Relaxed structures: Sr2TiPbO6

In Sr2TiPbO6, every Pb atom was replaced by Ge, Zr, Nb or Hf. Each began in the structure of Sr2TiPbO6, and the atoms and the lattice relaxed within its symmetry.

Sr2TiGeO6 (I4/m), held on the lattice of Sr2TiPbO6, relaxed in PBEsol (VASP):
{"group": "I4/m", "cell": {"a": 5.659, "c": 8.227}, "sites": [["Ge", "2b", 0, 0, 0.5], ["O", "4e", 0, 0, 0.252], ["O", "8h", 0.2452, 0.7515, 0.5], ["Sr", "4d", 0, 0.5, 0.25], ["Ti", "2a", 0, 0, 0]]}
